Relaxed structures: Ba3Au

One point defect at a time was put into Ba3Au: Ba vacancy (14-fold site); Au vacancy; H interstitial. The perfect cell has 24 atoms. Its lattice was held, and the atoms relaxed.

Ba3Au (Cmcm), relaxed in PBEsol:
{"group": "Cmcm", "cell": {"a": 4.373, "b": 14.455, "c": 11.27}, "sites": [["Au", "4c", 0, 0.2452, 0.75], ["Ba", "4c", 0, 0.0909, 0.25], ["Ba", "8f", 0, 0.3571, 0.0747]]}

A neutral Ba vacancy (14-fold site) in Ba3Au (Cmcm), 24-atom cell, relaxed in r2SCAN:
{"group": "Amm2", "cell": {"a": 11.801, "b": 13.223, "c": 15.119}, "sites": [["Au", "2a", 0, 0, 0.0851], ["Au", "2b", 0.5, 0, 0.5768], ["Au", "4d", 0, 0.1728, 0.6], ["Au", "4e", 0.5, 0.1683, 0.0734], ["Ba", "2b", 0.5, 0, 0.2338], ["Ba", "4c", 0.171, 0, 0.6897], ["Ba", "4c", 0.327, 0, 0.9738], ["Ba", "4d", 0, 0.1729, 0.9315], ["Ba", "4e", 0.5, 0.1679, 0.7362], ["Ba", "8f", 0.1732, 0.1633, 0.1915], ["Ba", "8f", 0.3242, 0.1648, 0.4763]]}

A neutral Ba vacancy (14-fold site) in Ba3Au (Cmcm), 24-atom cell, relaxed in PBEsol:
{"group": "Amm2", "cell": {"a": 11.27, "b": 13.12, "c": 14.455}, "sites": [["Au", "2a", 0, 0, 0.0811], ["Au", "2b", 0.5, 0, 0.5797], ["Au", "4d", 0, 0.1723, 0.5951], ["Au", "4e", 0.5, 0.1691, 0.0761], ["Ba", "2b", 0.5, 0, 0.2401], ["Ba", "4c", 0.1743, 0, 0.6893], ["Ba", "4c", 0.324, 0, 0.9747], ["Ba", "4d", 0, 0.1707, 0.923], ["Ba", "4e", 0.5, 0.1679, 0.7437], ["Ba", "8f", 0.176, 0.1633, 0.1904], ["Ba", "8f", 0.3188, 0.1641, 0.4776]]}

A neutral Au vacancy in Ba3Au (Cmcm), 24-atom cell, relaxed in r2SCAN:
{"group": "Amm2", "cell": {"a": 11.801, "b": 13.223, "c": 15.119}, "sites": [["Au", "2b", 0.5, 0, 0.5721], ["Au", "4d", 0, 0.1685, 0.5933], ["Au", "4e", 0.5, 0.167, 0.0763], ["Ba", "2a", 0, 0, 0.4332], ["Ba", "2b", 0.5, 0, 0.2348], ["Ba", "4c", 0.1709, 0, 0.694], ["Ba", "4c", 0.3335, 0, 0.9713], ["Ba", "4d", 0, 0.1693, 0.932], ["Ba", "4e", 0.5, 0.1646, 0.7341], ["Ba", "8f", 0.1759, 0.1712, 0.1931], ["Ba", "8f", 0.3284, 0.1679, 0.4744]]}

A neutral Au vacancy in Ba3Au (Cmcm), 24-atom cell, relaxed in PBEsol:
{"group": "Amm2", "cell": {"a": 11.27, "b": 13.12, "c": 14.455}, "sites": [["Au", "2b", 0.5, 0, 0.5758], ["Au", "4d", 0, 0.169, 0.5897], ["Au", "4e", 0.5, 0.1669, 0.0793], ["Ba", "2a", 0, 0, 0.4264], ["Ba", "2b", 0.5, 0, 0.2422], ["Ba", "4c", 0.1751, 0, 0.6923], ["Ba", "4c", 0.3294, 0, 0.9731], ["Ba", "4d", 0, 0.1689, 0.9239], ["Ba", "4e", 0.5, 0.1649, 0.7416], ["Ba", "8f", 0.1787, 0.1701, 0.1914], ["Ba", "8f", 0.3244, 0.1676, 0.4757]]}

A neutral H interstitial in Ba3Au (Cmcm), 24-atom cell, relaxed in r2SCAN:
{"group": "C2/m", "cell": {"a": 15.119, "b": 13.223, "c": 11.801, "beta": 90.0}, "sites": [["Au", "4i", 0.2432, 0.5, 0.7834], ["Au", "8j", 0.2499, 0.1659, 0.795], ["Ba", "4i", 0.0884, 0.5, 0.2474], ["Ba", "4i", 0.1407, 0, 0.9526], ["Ba", "4i", 0.1524, 0, 0.6101], ["Ba", "8j", 0.099, 0.1663, 0.2704], ["Ba", "8j", 0.1342, 0.3373, 0.9436], ["Ba", "8j", 0.1445, 0.333, 0.6013], ["H", "2b", 0, 0.5, 0]]}

A neutral H interstitial in Ba3Au (Cmcm), 24-atom cell, relaxed in PBEsol:
{"group": "C2/m", "cell": {"a": 14.455, "b": 13.12, "c": 11.27, "beta": 90.0}, "sites": [["Au", "4i", 0.2449, 0.5, 0.7703], ["Au", "8j", 0.2485, 0.1663, 0.7784], ["Ba", "4i", 0.0846, 0.5, 0.2458], ["Ba", "4i", 0.1406, 0, 0.9423], ["Ba", "4i", 0.1482, 0, 0.5926], ["Ba", "8j", 0.0914, 0.1666, 0.2611], ["Ba", "8j", 0.1365, 0.3381, 0.9399], ["Ba", "8j", 0.1449, 0.3326, 0.5889], ["H", "2b", 0, 0.5, 0]]}
